Relaxed structures: C5Cl3MnO5Sn

Biaxial strain was applied to C5Cl3MnO5Sn in the (001) plane. Positive strain is tensile. The atoms and the rest of the lattice relaxed, so that the only stress is the imposed one.

C5Cl3MnO5Sn (P21/c), unstable to distortion according to a learned potential, relaxed in r2SCAN+rVV10:
{"group": "P2_1/c", "cell": {"a": 13.799, "b": 12.914, "c": 12.773, "beta": 97.31}, "sites": [["C", "4e", 0.0146, 0.1621, 0.6617], ["C", "4e", 0.0504, 0.7308, 0.0303], ["C", "4e", 0.1121, 0.5506, 0.9648], ["C", "4e", 0.1654, 0.6526, 0.7971], ["C", "4e", 0.2283, 0.7181, 0.984], ["C", "4e", 0.2725, 0.2192, 0.9253], ["C", "4e", 0.3301, 0.1535, 0.7478], ["C", "4e", 0.3845, 0.0471, 0.9273], ["C", "4e", 0.4538, 0.2248, 0.0109], ["C", "4e", 0.4907, 0.6577, 0.6667], ["Cl", "4e", 0.0599, 0.0762, 0.2376], ["Cl", "4e", 0.1308, 0.0029, 0.9726], ["Cl", "4e", 0.199, 0.5879, 0.2231], ["Cl", "4e", 0.3063, 0.0887, 0.1627], ["Cl", "4e", 0.356, 0.0011, 0.4362], ["Cl", "4e", 0.4419, 0.5734, 0.2084], ["Mn", "4e", 0.1063, 0.683, 0.916], ["Mn", "4e", 0.3908, 0.1804, 0.8829], ["O", "4e", 0.0182, 0.7383, 0.602], ["O", "4e", 0.0883, 0.1503, 0.7112], ["O", "4e", 0.1128, 0.0322, 0.4959], ["O", "4e", 0.2009, 0.2466, 0.951], ["O", "4e", 0.202, 0.6374, 0.7238], ["O", "4e", 0.2952, 0.14, 0.6634], ["O", "4e", 0.3039, 0.7404, 0.0235], ["O", "4e", 0.3841, 0.5365, 0.4561], ["O", "4e", 0.4187, 0.644, 0.6988], ["O", "4e", 0.492, 0.2463, 0.5899], ["Sn", "4e", 0.0931, 0.629, 0.3483], ["Sn", "4e", 0.4026, 0.1302, 0.3224]]}

C5Cl3MnO5Sn (P21/c), unstable to distortion according to a learned potential, relaxed in rVV10:
{"group": "P2_1/c", "cell": {"a": 13.831, "b": 13.043, "c": 12.867, "beta": 97.35}, "sites": [["C", "4e", 0.0148, 0.1614, 0.6621], ["C", "4e", 0.0498, 0.7294, 0.0314], ["C", "4e", 0.114, 0.5496, 0.9645], ["C", "4e", 0.167, 0.6537, 0.7965], ["C", "4e", 0.2303, 0.7186, 0.9854], ["C", "4e", 0.2713, 0.22, 0.9271], ["C", "4e", 0.3286, 0.155, 0.7475], ["C", "4e", 0.3829, 0.0467, 0.9273], ["C", "4e", 0.4553, 0.2236, 0.0126], ["C", "4e", 0.4902, 0.6573, 0.6671], ["Cl", "4e", 0.0643, 0.0761, 0.2374], ["Cl", "4e", 0.1293, 0.0072, 0.9741], ["Cl", "4e", 0.1987, 0.5844, 0.2221], ["Cl", "4e", 0.3056, 0.0844, 0.1632], ["Cl", "4e", 0.3594, 0.5032, 0.9397], ["Cl", "4e", 0.4378, 0.5732, 0.2089], ["Mn", "4e", 0.1072, 0.683, 0.9164], ["Mn", "4e", 0.3904, 0.1807, 0.8836], ["O", "4e", 0.0165, 0.7407, 0.6029], ["O", "4e", 0.0889, 0.1493, 0.7118], ["O", "4e", 0.115, 0.0333, 0.495], ["O", "4e", 0.1994, 0.2474, 0.9534], ["O", "4e", 0.2037, 0.6394, 0.7228], ["O", "4e", 0.2934, 0.1423, 0.6628], ["O", "4e", 0.3061, 0.7413, 0.0254], ["O", "4e", 0.3818, 0.537, 0.4556], ["O", "4e", 0.4182, 0.6432, 0.6999], ["O", "4e", 0.4947, 0.2486, 0.5916], ["Sn", "4e", 0.092, 0.6265, 0.3492], ["Sn", "4e", 0.4039, 0.1274, 0.3239]]}

C5Cl3MnO5Sn (P21/c), -2% biaxial strain in the (001) plane, relaxed in r2SCAN+rVV10:
{"group": "P2_1/c", "cell": {"a": 13.522, "b": 12.673, "c": 12.938, "beta": 98.0}, "sites": [["C", "4e", 0.0162, 0.1613, 0.6631], ["C", "4e", 0.0494, 0.7308, 0.0294], ["C", "4e", 0.1129, 0.5483, 0.9649], ["C", "4e", 0.1669, 0.6535, 0.7998], ["C", "4e", 0.2303, 0.7202, 0.9856], ["C", "4e", 0.271, 0.2214, 0.9221], ["C", "4e", 0.3276, 0.1544, 0.7453], ["C", "4e", 0.3833, 0.0445, 0.9231], ["C", "4e", 0.4558, 0.2244, 0.0067], ["C", "4e", 0.49, 0.6574, 0.6704], ["Cl", "4e", 0.0677, 0.0767, 0.238], ["Cl", "4e", 0.1287, 0.0089, 0.9699], ["Cl", "4e", 0.1949, 0.5856, 0.2227], ["Cl", "4e", 0.3107, 0.0851, 0.1585], ["Cl", "4e", 0.3569, 0.5033, 0.9326], ["Cl", "4e", 0.4355, 0.5726, 0.2047], ["Mn", "4e", 0.1063, 0.6831, 0.9166], ["Mn", "4e", 0.3902, 0.1803, 0.8795], ["O", "4e", 0.0177, 0.7384, 0.6006], ["O", "4e", 0.0904, 0.1495, 0.7151], ["O", "4e", 0.1137, 0.0359, 0.496], ["O", "4e", 0.1994, 0.2489, 0.4489], ["O", "4e", 0.2037, 0.6397, 0.7273], ["O", "4e", 0.2928, 0.1422, 0.661], ["O", "4e", 0.307, 0.744, 0.0262], ["O", "4e", 0.3826, 0.5406, 0.4519], ["O", "4e", 0.4178, 0.6443, 0.7041], ["O", "4e", 0.4949, 0.2468, 0.5853], ["Sn", "4e", 0.09, 0.6267, 0.3482], ["Sn", "4e", 0.404, 0.1277, 0.3201]]}

C5Cl3MnO5Sn (P21/c), -2% biaxial strain in the (001) plane, relaxed in rVV10:
{"group": "P2_1/c", "cell": {"a": 13.55, "b": 12.785, "c": 13.059, "beta": 98.06}, "sites": [["C", "4e", 0.0164, 0.1608, 0.6637], ["C", "4e", 0.0487, 0.7298, 0.0302], ["C", "4e", 0.1145, 0.5475, 0.9648], ["C", "4e", 0.1687, 0.6549, 0.7997], ["C", "4e", 0.2319, 0.7214, 0.9873], ["C", "4e", 0.2698, 0.2225, 0.9229], ["C", "4e", 0.3256, 0.1563, 0.7441], ["C", "4e", 0.3817, 0.0438, 0.9213], ["C", "4e", 0.4571, 0.223, 0.0069], ["C", "4e", 0.4899, 0.6575, 0.6724], ["Cl", "4e", 0.0728, 0.0769, 0.2377], ["Cl", "4e", 0.1271, 0.0133, 0.971], ["Cl", "4e", 0.1935, 0.5824, 0.2214], ["Cl", "4e", 0.3115, 0.0805, 0.1575], ["Cl", "4e", 0.3582, 0.5073, 0.9345], ["Cl", "4e", 0.4311, 0.5717, 0.2029], ["Mn", "4e", 0.1071, 0.6833, 0.9171], ["Mn", "4e", 0.3897, 0.1806, 0.879], ["O", "4e", 0.0161, 0.7402, 0.6013], ["O", "4e", 0.0906, 0.1488, 0.7165], ["O", "4e", 0.1154, 0.0369, 0.4954], ["O", "4e", 0.1983, 0.2476, 0.4506], ["O", "4e", 0.2053, 0.6419, 0.7269], ["O", "4e", 0.2904, 0.1452, 0.6597], ["O", "4e", 0.3087, 0.7459, 0.0286], ["O", "4e", 0.3801, 0.5414, 0.4492], ["O", "4e", 0.4178, 0.6446, 0.7071], ["O", "4e", 0.4973, 0.2494, 0.5857], ["Sn", "4e", 0.0884, 0.6241, 0.349], ["Sn", "4e", 0.405, 0.1247, 0.3206]]}

C5Cl3MnO5Sn (P21/c), -1% biaxial strain in the (001) plane, relaxed in r2SCAN+rVV10:
{"group": "P2_1/c", "cell": {"a": 13.66, "b": 12.803, "c": 12.855, "beta": 97.77}, "sites": [["C", "4e", 0.0155, 0.1608, 0.6633], ["C", "4e", 0.0498, 0.7301, 0.029], ["C", "4e", 0.1125, 0.5488, 0.9643], ["C", "4e", 0.166, 0.6523, 0.7978], ["C", "4e", 0.2293, 0.7184, 0.9843], ["C", "4e", 0.2718, 0.2197, 0.9227], ["C", "4e", 0.3288, 0.1536, 0.7457], ["C", "4e", 0.3841, 0.0454, 0.9244], ["C", "4e", 0.455, 0.2242, 0.0081], ["C", "4e", 0.4902, 0.6573, 0.6691], ["Cl", "4e", 0.0644, 0.0774, 0.2376], ["Cl", "4e", 0.1298, 0.0049, 0.971], ["Cl", "4e", 0.1966, 0.5871, 0.2225], ["Cl", "4e", 0.309, 0.087, 0.1596], ["Cl", "4e", 0.3555, 0.5002, 0.9336], ["Cl", "4e", 0.4385, 0.5731, 0.2057], ["Mn", "4e", 0.1063, 0.6823, 0.9156], ["Mn", "4e", 0.3906, 0.1799, 0.8804], ["O", "4e", 0.0178, 0.7389, 0.6003], ["O", "4e", 0.0894, 0.1489, 0.7142], ["O", "4e", 0.1131, 0.0345, 0.4956], ["O", "4e", 0.2001, 0.2481, 0.9488], ["O", "4e", 0.2025, 0.6379, 0.7248], ["O", "4e", 0.2937, 0.1407, 0.6613], ["O", "4e", 0.3055, 0.7417, 0.0245], ["O", "4e", 0.3836, 0.5388, 0.4533], ["O", "4e", 0.418, 0.644, 0.7018], ["O", "4e", 0.4937, 0.2469, 0.5869], ["Sn", "4e", 0.0914, 0.6286, 0.3478], ["Sn", "4e", 0.4033, 0.1294, 0.3207]]}

C5Cl3MnO5Sn (P21/c), -1% biaxial strain in the (001) plane, relaxed in rVV10:
{"group": "P2_1/c", "cell": {"a": 13.688, "b": 12.915, "c": 12.97, "beta": 97.93}, "sites": [["C", "4e", 0.0158, 0.1599, 0.6641], ["C", "4e", 0.0494, 0.7287, 0.0295], ["C", "4e", 0.1144, 0.5476, 0.964], ["C", "4e", 0.1675, 0.6531, 0.7972], ["C", "4e", 0.2313, 0.719, 0.9855], ["C", "4e", 0.2705, 0.2206, 0.9232], ["C", "4e", 0.3273, 0.155, 0.7446], ["C", "4e", 0.3825, 0.0448, 0.9236], ["C", "4e", 0.4563, 0.2231, 0.009], ["C", "4e", 0.4896, 0.6568, 0.6699], ["Cl", "4e", 0.0695, 0.0781, 0.2376], ["Cl", "4e", 0.1279, 0.0092, 0.9718], ["Cl", "4e", 0.1955, 0.5839, 0.2212], ["Cl", "4e", 0.3091, 0.0829, 0.1589], ["Cl", "4e", 0.3592, 0.5046, 0.9361], ["Cl", "4e", 0.4339, 0.5731, 0.2056], ["Mn", "4e", 0.1072, 0.682, 0.9158], ["Mn", "4e", 0.3903, 0.1802, 0.8803], ["O", "4e", 0.0163, 0.7411, 0.6005], ["O", "4e", 0.0901, 0.1479, 0.7154], ["O", "4e", 0.1154, 0.0359, 0.4949], ["O", "4e", 0.1986, 0.2493, 0.9496], ["O", "4e", 0.2039, 0.6396, 0.7239], ["O", "4e", 0.2919, 0.143, 0.66], ["O", "4e", 0.3078, 0.7428, 0.0261], ["O", "4e", 0.3811, 0.5395, 0.452], ["O", "4e", 0.4173, 0.6434, 0.7031], ["O", "4e", 0.4962, 0.249, 0.588], ["Sn", "4e", 0.09, 0.6264, 0.3484], ["Sn", "4e", 0.4048, 0.1266, 0.3214]]}

C5Cl3MnO5Sn (P21/c), +1% biaxial strain in the (001) plane, relaxed in r2SCAN+rVV10:
{"group": "P2_1/c", "cell": {"a": 13.936, "b": 13.061, "c": 12.709, "beta": 97.31}, "sites": [["C", "4e", 0.0136, 0.1615, 0.6625], ["C", "4e", 0.0512, 0.7301, 0.0296], ["C", "4e", 0.1119, 0.5514, 0.9645], ["C", "4e", 0.1646, 0.6513, 0.7954], ["C", "4e", 0.2277, 0.7162, 0.9828], ["C", "4e", 0.2732, 0.2173, 0.9244], ["C", "4e", 0.331, 0.1529, 0.7471], ["C", "4e", 0.3854, 0.0484, 0.9277], ["C", "4e", 0.4528, 0.2246, 0.0115], ["C", "4e", 0.491, 0.6581, 0.6661], ["Cl", "4e", 0.0568, 0.0773, 0.2379], ["Cl", "4e", 0.1319, 0.5014, 0.4736], ["Cl", "4e", 0.2006, 0.5898, 0.2232], ["Cl", "4e", 0.3048, 0.0904, 0.163], ["Cl", "4e", 0.3551, 0.0047, 0.437], ["Cl", "4e", 0.4448, 0.5738, 0.2093], ["Mn", "4e", 0.1065, 0.6822, 0.915], ["Mn", "4e", 0.3911, 0.1803, 0.8827], ["O", "4e", 0.0188, 0.739, 0.6012], ["O", "4e", 0.0869, 0.1496, 0.7113], ["O", "4e", 0.1124, 0.0303, 0.4961], ["O", "4e", 0.2009, 0.6356, 0.7219], ["O", "4e", 0.2015, 0.2432, 0.9492], ["O", "4e", 0.2956, 0.1389, 0.6627], ["O", "4e", 0.3029, 0.7379, 0.0221], ["O", "4e", 0.3852, 0.5342, 0.4568], ["O", "4e", 0.4192, 0.6444, 0.6974], ["O", "4e", 0.4903, 0.2466, 0.5909], ["Sn", "4e", 0.0945, 0.6312, 0.3478], ["Sn", "4e", 0.4019, 0.1319, 0.3224]]}

C5Cl3MnO5Sn (P21/c), +1% biaxial strain in the (001) plane, relaxed in rVV10:
{"group": "P2_1/c", "cell": {"a": 13.964, "b": 13.176, "c": 12.8, "beta": 97.47}, "sites": [["C", "4e", 0.0138, 0.1606, 0.6634], ["C", "4e", 0.0504, 0.7283, 0.0305], ["C", "4e", 0.1138, 0.55, 0.964], ["C", "4e", 0.1665, 0.6526, 0.795], ["C", "4e", 0.2296, 0.7167, 0.9848], ["C", "4e", 0.2719, 0.2178, 0.9256], ["C", "4e", 0.329, 0.1543, 0.7461], ["C", "4e", 0.3834, 0.0473, 0.9268], ["C", "4e", 0.4544, 0.2228, 0.0126], ["C", "4e", 0.4908, 0.657, 0.6672], ["Cl", "4e", 0.062, 0.0774, 0.2371], ["Cl", "4e", 0.13, 0.0028, 0.9757], ["Cl", "4e", 0.1996, 0.5856, 0.2226], ["Cl", "4e", 0.3046, 0.0858, 0.163], ["Cl", "4e", 0.3587, 0.0007, 0.4405], ["Cl", "4e", 0.4402, 0.5741, 0.2089], ["Mn", "4e", 0.1074, 0.682, 0.9154], ["Mn", "4e", 0.3905, 0.1801, 0.8828], ["O", "4e", 0.0168, 0.7419, 0.6019], ["O", "4e", 0.0875, 0.1483, 0.7127], ["O", "4e", 0.1147, 0.032, 0.4949], ["O", "4e", 0.2, 0.2438, 0.9511], ["O", "4e", 0.203, 0.6379, 0.7212], ["O", "4e", 0.2932, 0.1412, 0.6613], ["O", "4e", 0.305, 0.7389, 0.0249], ["O", "4e", 0.3823, 0.5355, 0.4553], ["O", "4e", 0.419, 0.6428, 0.699], ["O", "4e", 0.4934, 0.2495, 0.5922], ["Sn", "4e", 0.0931, 0.6286, 0.349], ["Sn", "4e", 0.4034, 0.1293, 0.3237]]}

C5Cl3MnO5Sn (P21/c), +2% biaxial strain in the (001) plane, relaxed in r2SCAN+rVV10:
{"group": "P2_1/c", "cell": {"a": 14.074, "b": 13.191, "c": 12.654, "beta": 97.25}, "sites": [["C", "4e", 0.0127, 0.1619, 0.6625], ["C", "4e", 0.0518, 0.73, 0.0296], ["C", "4e", 0.1115, 0.5527, 0.9647], ["C", "4e", 0.1639, 0.6509, 0.7945], ["C", "4e", 0.2268, 0.7153, 0.9824], ["C", "4e", 0.274, 0.2162, 0.9241], ["C", "4e", 0.3318, 0.1529, 0.7469], ["C", "4e", 0.3859, 0.0499, 0.9282], ["C", "4e", 0.4517, 0.2248, 0.0123], ["C", "4e", 0.4915, 0.6589, 0.6655], ["Cl", "4e", 0.0537, 0.0776, 0.2383], ["Cl", "4e", 0.1326, 0.5046, 0.4747], ["Cl", "4e", 0.2019, 0.5913, 0.2237], ["Cl", "4e", 0.3035, 0.0918, 0.1635], ["Cl", "4e", 0.3545, 0.0073, 0.438], ["Cl", "4e", 0.4476, 0.5741, 0.2103], ["Mn", "4e", 0.1065, 0.6822, 0.9147], ["Mn", "4e", 0.3913, 0.1806, 0.8829], ["O", "4e", 0.0194, 0.7391, 0.6013], ["O", "4e", 0.0857, 0.15, 0.7106], ["O", "4e", 0.1119, 0.0281, 0.4966], ["O", "4e", 0.2, 0.6346, 0.721], ["O", "4e", 0.2023, 0.2409, 0.9483], ["O", "4e", 0.2962, 0.1384, 0.6626], ["O", "4e", 0.3014, 0.7363, 0.0214], ["O", "4e", 0.3859, 0.5318, 0.4575], ["O", "4e", 0.4201, 0.6452, 0.696], ["O", "4e", 0.4886, 0.2465, 0.592], ["Sn", "4e", 0.0957, 0.6325, 0.3477], ["Sn", "4e", 0.4012, 0.1329, 0.3225]]}

C5Cl3MnO5Sn (P21/c), +2% biaxial strain in the (001) plane, relaxed in rVV10:
{"group": "P2_1/c", "cell": {"a": 14.103, "b": 13.306, "c": 12.732, "beta": 97.44}, "sites": [["C", "4e", 0.0128, 0.1608, 0.6631], ["C", "4e", 0.0512, 0.7283, 0.0308], ["C", "4e", 0.1136, 0.5512, 0.9646], ["C", "4e", 0.1659, 0.6519, 0.7943], ["C", "4e", 0.229, 0.7155, 0.9847], ["C", "4e", 0.2724, 0.2164, 0.9254], ["C", "4e", 0.3297, 0.1537, 0.7459], ["C", "4e", 0.3839, 0.0485, 0.9279], ["C", "4e", 0.4531, 0.2229, 0.0138], ["C", "4e", 0.4914, 0.6571, 0.666], ["Cl", "4e", 0.0583, 0.0777, 0.2379], ["Cl", "4e", 0.1307, 0.5006, 0.4774], ["Cl", "4e", 0.2018, 0.5871, 0.2238], ["Cl", "4e", 0.3025, 0.0874, 0.1642], ["Cl", "4e", 0.3586, 0.0038, 0.4423], ["Cl", "4e", 0.4433, 0.5747, 0.2105], ["Mn", "4e", 0.1076, 0.6818, 0.9154], ["Mn", "4e", 0.3906, 0.1799, 0.8833], ["O", "4e", 0.0176, 0.7418, 0.6023], ["O", "4e", 0.0861, 0.1485, 0.7118], ["O", "4e", 0.1144, 0.0299, 0.4958], ["O", "4e", 0.2005, 0.2411, 0.9499], ["O", "4e", 0.2022, 0.6365, 0.7204], ["O", "4e", 0.2937, 0.1401, 0.6611], ["O", "4e", 0.304, 0.7368, 0.0245], ["O", "4e", 0.383, 0.5334, 0.4568], ["O", "4e", 0.4199, 0.6429, 0.697], ["O", "4e", 0.4914, 0.2492, 0.5937], ["Sn", "4e", 0.0946, 0.63, 0.3492], ["Sn", "4e", 0.4025, 0.1307, 0.3241]]}

C5Cl3MnO5Sn (P21/c), +2% biaxial strain in the (001) plane, other dimensions held, relaxed in r2SCAN+rVV10:
{"group": "P2_1/c", "cell": {"a": 14.074, "b": 13.191, "c": 12.781, "beta": 97.67}, "sites": [["C", "4e", 0.0131, 0.1622, 0.6624], ["C", "4e", 0.0518, 0.73, 0.0286], ["C", "4e", 0.1114, 0.5528, 0.9643], ["C", "4e", 0.1634, 0.651, 0.7961], ["C", "4e", 0.2268, 0.7153, 0.9827], ["C", "4e", 0.2747, 0.2171, 0.9232], ["C", "4e", 0.3322, 0.153, 0.748], ["C", "4e", 0.3863, 0.0506, 0.9282], ["C", "4e", 0.4525, 0.2256, 0.0115], ["C", "4e", 0.4911, 0.659, 0.6644], ["Cl", "4e", 0.0543, 0.0778, 0.2382], ["Cl", "4e", 0.133, 0.5044, 0.4738], ["Cl", "4e", 0.2007, 0.5914, 0.2247], ["Cl", "4e", 0.3045, 0.092, 0.1637], ["Cl", "4e", 0.3572, 0.0066, 0.4367], ["Cl", "4e", 0.4465, 0.5745, 0.2108], ["Mn", "4e", 0.1063, 0.6824, 0.9148], ["Mn", "4e", 0.3919, 0.1811, 0.883], ["O", "4e", 0.0197, 0.7395, 0.5995], ["O", "4e", 0.0861, 0.1503, 0.7107], ["O", "4e", 0.1121, 0.0279, 0.496], ["O", "4e", 0.1994, 0.6346, 0.7235], ["O", "4e", 0.2033, 0.2419, 0.9471], ["O", "4e", 0.2966, 0.1381, 0.6642], ["O", "4e", 0.3015, 0.7361, 0.0219], ["O", "4e", 0.3861, 0.531, 0.4574], ["O", "4e", 0.4199, 0.6451, 0.6946], ["O", "4e", 0.4892, 0.2457, 0.5909], ["Sn", "4e", 0.0954, 0.6324, 0.3479], ["Sn", "4e", 0.4023, 0.1326, 0.3221]]}

C5Cl3MnO5Sn (P21/c), +2% biaxial strain in the (001) plane, other dimensions held, relaxed in rVV10:
{"group": "P2_1/c", "cell": {"a": 14.103, "b": 13.306, "c": 12.872, "beta": 97.52}, "sites": [["C", "4e", 0.0132, 0.1615, 0.6625], ["C", "4e", 0.0509, 0.7289, 0.0298], ["C", "4e", 0.113, 0.5519, 0.9643], ["C", "4e", 0.1654, 0.6521, 0.7957], ["C", "4e", 0.2285, 0.7161, 0.9843], ["C", "4e", 0.273, 0.2173, 0.9255], ["C", "4e", 0.3298, 0.1542, 0.7475], ["C", "4e", 0.3845, 0.0494, 0.9275], ["C", "4e", 0.4536, 0.2237, 0.0126], ["C", "4e", 0.4912, 0.6584, 0.6656], ["Cl", "4e", 0.0584, 0.0773, 0.2379], ["Cl", "4e", 0.1311, 0.0001, 0.9755], ["Cl", "4e", 0.2009, 0.5873, 0.2238], ["Cl", "4e", 0.3039, 0.0873, 0.1638], ["Cl", "4e", 0.3566, 0.0033, 0.4399], ["Cl", "4e", 0.4433, 0.5732, 0.2091], ["Mn", "4e", 0.1072, 0.6825, 0.9154], ["Mn", "4e", 0.3909, 0.1809, 0.8834], ["O", "4e", 0.0177, 0.7414, 0.6007], ["O", "4e", 0.0865, 0.1492, 0.711], ["O", "4e", 0.1139, 0.0291, 0.4953], ["O", "4e", 0.2014, 0.2421, 0.9505], ["O", "4e", 0.2015, 0.6364, 0.7226], ["O", "4e", 0.2939, 0.1403, 0.6636], ["O", "4e", 0.3034, 0.7373, 0.0242], ["O", "4e", 0.3836, 0.5325, 0.4559], ["O", "4e", 0.4197, 0.6443, 0.6964], ["O", "4e", 0.4918, 0.2488, 0.5919], ["Sn", "4e", 0.0944, 0.6295, 0.3488], ["Sn", "4e", 0.4023, 0.1299, 0.3235]]}
